Relaxed structures: MgCo6Ge6

Biaxial strain was applied to MgCo6Ge6 in the (10-10) plane. Positive strain is tensile. The atoms and the rest of the lattice relaxed, so that the only stress is the imposed one.

MgCo6Ge6 (P6/mmm), unstable to distortion according to a learned potential, relaxed in PBEsol (VASP):
{"group": "P6/mmm", "cell": {"a": 4.993, "c": 7.624}, "sites": [["Co", "6i", 0, 0.5, 0.2499], ["Ge", "2c", "1/3", "2/3", 0], ["Ge", "2d", "1/3", "2/3", 0.5], ["Ge", "2e", 0, 0, 0.3375], ["Mg", "1a", 0, 0, 0]]}

MgCo6Ge6 (P6/mmm), -0.5% biaxial strain in the (10-10) plane, relaxed in PBEsol (VASP):
{"group": "Cmmm", "cell": {"a": 4.968, "b": 8.676, "c": 7.586}, "sites": [["Co", "4l", 0, 0.5, 0.2495], ["Co", "8m", 0.25, 0.25, 0.25], ["Ge", "4i", 0, 0.3331, 0], ["Ge", "4j", 0, 0.3336, 0.5], ["Ge", "4k", 0, 0, 0.3375], ["Mg", "2a", 0, 0, 0]]}

MgCo6Ge6 (P6/mmm), +0.5% biaxial strain in the (10-10) plane, relaxed in PBEsol (VASP):
{"group": "Cmmm", "cell": {"a": 5.018, "b": 8.621, "c": 7.662}, "sites": [["Co", "4l", 0, 0.5, 0.2502], ["Co", "8m", 0.25, 0.25, 0.2498], ["Ge", "4i", 0, 0.3335, 0], ["Ge", "4j", 0, 0.3331, 0.5], ["Ge", "4k", 0, 0, 0.3375], ["Mg", "2a", 0, 0, 0]]}

MgCo6Ge6 (P6/mmm), +1% biaxial strain in the (10-10) plane, relaxed in PBEsol (VASP):
{"group": "Cmmm", "cell": {"a": 5.043, "b": 8.595, "c": 7.7}, "sites": [["Co", "4l", 0, 0.5, 0.2505], ["Co", "8m", 0.25, 0.25, 0.2497], ["Ge", "4i", 0, 0.3337, 0], ["Ge", "4j", 0, 0.3329, 0.5], ["Ge", "4k", 0, 0, 0.3375], ["Mg", "2a", 0, 0, 0]]}

MgCo6Ge6 (P6/mmm), +1% biaxial strain in the (10-10) plane, other dimensions held, relaxed in PBEsol (VASP):
{"group": "Cmmm", "cell": {"a": 5.043, "b": 8.649, "c": 7.7}, "sites": [["Co", "4l", 0, 0.5, 0.2505], ["Co", "8m", 0.25, 0.25, 0.2498], ["Ge", "4i", 0, 0.3336, 0], ["Ge", "4j", 0, 0.333, 0.5], ["Ge", "4k", 0, 0, 0.3375], ["Mg", "2a", 0, 0, 0]]}
